Relaxed structures: InScO3

In InScO3, every O atom was replaced by S or Se. Each began in the structure of InScO3, and the atoms and the lattice relaxed within its symmetry.

InScS3 (P63/mmc), relaxed in PBEsol (VASP):
{"group": "P6_3/mmc", "cell": {"a": 4.112, "c": 15.499}, "sites": [["In", "2a", 0, 0, 0], ["S", "2b", 0, 0, 0.25], ["S", "4f", "1/3", "2/3", 0.0832], ["Sc", "2c", "1/3", "2/3", 0.25]]}

InScSe3 (P63/mmc), relaxed in PBEsol (VASP):
{"group": "P6_3/mmc", "cell": {"a": 4.314, "c": 16.273}, "sites": [["In", "2a", 0, 0, 0], ["Sc", "2c", "1/3", "2/3", 0.25], ["Se", "2b", 0, 0, 0.25], ["Se", "4f", "1/3", "2/3", 0.0837]]}
